Relaxed structures: MgAl2

Films of MgAl2 with (010) faces were cut to different thicknesses. Each has the bulk's composition, and bare surfaces. The in-plane lattice was held at the bulk's, and all atoms relaxed.

MgAl2 (Cmmm), relaxed in PBE (GPAW):
{"group": "Cmmm", "cell": {"a": 4.19, "b": 12.58, "c": 4.166}, "sites": [["Al", "2a", 0, 0, 0], ["Al", "2c", 0, 0.5, 0.5], ["Al", "4j", 0, 0.1625, 0.5], ["Mg", "4i", 0, 0.336, 0]]}

The (010) surface of MgAl2 (Cmmm), 6.3 Å film, relaxed in PBE (GPAW):
6
Lattice="4.1668 0 0 0 4.1898 0 0 0 17.1264" pbc="T T F"
Mg 0 0 6.313
Al 2.083 2.095 6.652
Al 2.083 0 8.563
Al 0 2.095 8.563
Al 2.083 2.095 10.474
Mg 0 0 10.813

The (010) surface of MgAl2 (Cmmm), 12.6 Å film, relaxed in PBE (GPAW):
12
Lattice="4.1668 0 0 0 4.1898 0 0 0 23.4149" pbc="T T F"
Mg 0 0 6.274
Al 2.083 2.095 6.617
Al 2.083 0 8.517
Al 0 2.095 8.535
Mg 0 0 10.608
Al 2.083 2.095 10.654
Al 2.083 0 12.761
Mg 0 2.095 12.806
Al 0 0 14.88
Al 2.083 2.095 14.898
Al 2.083 0 16.798
Mg 0 2.095 17.141

The (010) surface of MgAl2 (Cmmm), 18.9 Å film, relaxed in PBE (GPAW):
18
Lattice="4.1668 0 0 0 4.1898 0 0 0 29.7034" pbc="T T F"
Mg 0 0 6.289
Al 2.083 2.095 6.623
Al 2.083 0 8.534
Al 0 2.095 8.538
Mg 0 0 10.615
Al 2.083 2.095 10.648
Al 2.083 0 12.791
Mg 0 2.095 12.796
Al 0 0 14.852
Al 2.083 2.095 14.852
Al 2.083 0 16.913
Mg 0 2.095 16.908
Mg 0 0 19.088
Al 2.083 2.095 19.055
Al 2.083 0 21.17
Al 0 2.095 21.166
Al 2.083 2.095 23.08
Mg 0 0 23.414
